Crystal record: Sn2MnO4 (Fmmm)

Sn2MnO4 was derived from Pb2MnO4 (I4/mmm; itself made from Sr2CuO4 by substitution) by replacing Pb by Sn.

How was it computed?
The geometry is from PBEsol (VASP, 520 eV cutoff) under symmetry constraints. Values from the machine-learned potential CHGNet 0.3.0 follow a separate relaxation.

Computing times, on virtual CPUs of a shared server
Method | k-points | One run
PBEsol (VASP) | 7×6×7 | 4 min on 8 CPUs
CHGNet 0.3.0 | n/a | under 1 s on 1 CPU
One run is the wall time to compute the 14-atom cell from scratch, at fixed geometry with those k-points, plus any analysis of its bands, orbitals and charges, which differs between methods.

To within 0.02 Å, the relaxed crystal has the higher symmetry I4/mmm. A machine-learned potential finds that this structure, once disturbed, distorts and gains at least 297 meV per atom. In a test of crystals so near a higher symmetry, about one in twenty had stopped over 1 meV per atom short of its minimum. The density of states is a broadened average over interpolated bands, and can be 20% or more from the value at the Fermi level itself. PBEsol often misses the gap of magnetic compounds like this one. The formation energy's elemental references include antiferromagnetic fcc Mn. Bulk Sn2MnO4 was computed with one antiparallel order, which can lower its symmetry. At its relaxed geometry under PBEsol, the parallel order ends about 100 meV per magnetic atom higher, and no other order was tried.

Where are the atoms?
The crystal is orthorhombic (Fmmm). Its 14-atom cell in POSCAR format:
Sn2MnO4
1.0
3.7343 -3.7343 0
3.7289 3.7289 0
-1.8672 1.8672 6.2427
O Mn Sn
8 2 4
Direct
0.75 0.25 0
0.1559 0 0.3117
0.8441 0 0.6883
0.75 0.75 0
0.25 0.75 0
0.6559 0.5 0.3118
0.3441 0.5 0.6882
0.25 0.25 0
0 0 0
0.5 0.5 0
0.3512 0 0.7023
0.6488 0 0.2977
0.8512 0.5 0.7024
0.1488 0.5 0.2976

What does the calculation predict?
Formation energy (eV/atom): PBEsol gives −1.324
Volume per atom (Å³): PBEsol gives 12.42, CHGNet 0.3.0 gives 13.14
Density of states within 0.4 eV of E_F (states/eV per atom): PBEsol gives 0.12

It has no band gap in PBEsol, and the states at the Fermi level are mainly Mn d and O p.

What is known of its stability?
At 0 K, CHGNet 0.3.0 finds it unstable, with imaginary vibration at the zone centre (down to 226i cm⁻¹).